Monoclinic Y2Al3InN6 from first principles

This crystal was modelled from Y2Sc3InN6 (P2/m; itself made from ScN by substitution) by replacing Sc by Al.

The geometry is from r2SCAN (VASP, 520 eV cutoff) under symmetry constraints. Single-point runs followed with the hybrid HSE06 (VASP). Values from PBE (VASP) follow a separate relaxation.

Computing times, on virtual CPUs of a shared server
Method | k-points | One run
r2SCAN (VASP) | 4×7×3 | 3.8 min on 1 CPU
PBE (VASP) | 4×7×3 | 1.7 min on 1 CPU
rSCAN (VASP) | 4×7×3 | 6.5 min on 1 CPU
HSE06 (VASP) | 2×4×2 | 9.1 min on 2 CPUs
One run is the wall time to compute the 12-atom cell from scratch, at fixed geometry with those k-points, plus any analysis of its bands, orbitals and charges, which differs between methods.

A machine-learned potential finds that this structure, once disturbed, distorts and gains at least 40 meV per atom.

Band gap (eV): r2SCAN gives 1.61, HSE06 gives 2.21, PBE gives 0.95
Formation energy (eV/atom): r2SCAN gives −1.136, PBE gives −0.891
Volume per atom (Å³): r2SCAN gives 11.26, PBE gives 11.47
Harmonic-mean electron mass (m_e): r2SCAN gives 0.186, PBE gives 0.142
Harmonic-mean hole mass (m_e): r2SCAN gives 0.42, PBE gives 0.33

In r2SCAN the gap is direct; the valence edge is mainly N p; the conduction edge is mainly N s, In s and Al s.

At 0 K, the machine-learned potential PET-OMat-S+D3(BJ) finds it unstable, with imaginary vibration at the zone centre (down to 199i cm⁻¹).

The crystal is monoclinic (P2/m). Its primitive cell in extended XYZ format, in Å:
12
Lattice="5.5315 0 -0.0395 0 3.1682 0 -0.0555 0 7.7111" pbc="T T T"
N 3.491 0 6.525
N 1.13 1.584 6.37
N -0.028 0 3.856
N 4.346 1.584 1.302
N 2.738 1.584 3.836
N 1.985 0 1.147
Al 2.766 1.584 -0.02
Al 1.855 0 5.201
Al 3.621 0 2.47
Y 0.923 1.584 2.526
Y 4.553 1.584 5.146
In 0 0 0

Y has 6 N at 2.24 to 2.42 Å; Al has 6 N at 2.06 to 2.31 Å; In has 6 N at 2.29 to 2.39 Å.